Crystal record: MgCoPtSi2 (Amm2)

This crystal was derived from MgNi2Si2 (Cmcm) by replacing Ni by Pt, then making a 2 + 2 superlattice of Pt and Co (001) planes (on the ordered crystal's own axes).

VASP relaxed the cell in r2SCAN, with PBE PAW potentials (Mg, Si, Co, Pt), a 450 eV cutoff, Gaussian smearing of 0.1 eV. That geometry also served for the hybrid HSE06 (VASP). A copy was also relaxed with PBEsol (VASP) and the machine-learned potential PET-OMat-S.

Computing times, on virtual CPUs of a shared AMD EPYC server
Method | k-points | One run
r2SCAN (VASP) | 8×8×2 | 3.1 min on 12 CPUs
PBEsol (VASP) | 8×8×2 | 2.1 min on 6 CPUs
M11-L (VASP) | 8×8×2 | 7.4 min on 16 CPUs
HSE06 (VASP) | 8×8×2 | 44 min on 16 CPUs
PET-OMat-S | n/a | under 1 s on 1 CPU
One run is the wall time to compute the 20-atom cell from scratch, at fixed geometry with those k-points, plus any analysis of its bands, orbitals and charges, which differs between methods. HSE06 (VASP) takes its exact exchange from every second k-point along each axis.

The properties listed below are for a state with no moment on Co. HSE06 tends to make a metal's bands too wide and its moments too large, so a GGA is often nearer to measurement. The density of states is a broadened average over interpolated bands, and can be 20% or more from the value at the Fermi level itself.

data_MgCoPtSi2
_symmetry_space_group_name_H-M 'Amm2'
_symmetry_Int_Tables_number 38
_cell_length_a 16.98
_cell_length_b 6.678
_cell_length_c 5.339
_cell_angle_alpha 90
_cell_angle_beta 90
_cell_angle_gamma 90
loop_
_atom_site_label
_atom_site_fract_x
_atom_site_fract_y
_atom_site_fract_z
Mg1 0 0 0.7745
Mg2 0.5 0 0.8069
Mg3 0.2366 0 0.207
Si1 0.1607 0 0.6895
Si2 0.3053 0 0.6921
Si3 0.0768 0 0.3
Si4 0.429 0 0.3215
Co1 0.1164 0.289 0.4934
Pt1 0.3679 0.2104 0.0062

Property | r2SCAN | HSE06 | PBEsol | PET-OMat-S
Formation energy (eV/atom) | −0.438 | n/a | −0.515 | −0.480
Volume per atom (Å³) | 15.13 | n/a | 15.04 | 15.41
Density of states within 0.4 eV of E_F (states/eV per atom) | 0.46 | 0.26 | 0.49 | n/a

It has no band gap in r2SCAN. It has none in HSE06 either.

At 0 K, PET-OMat-S finds it unstable against strain.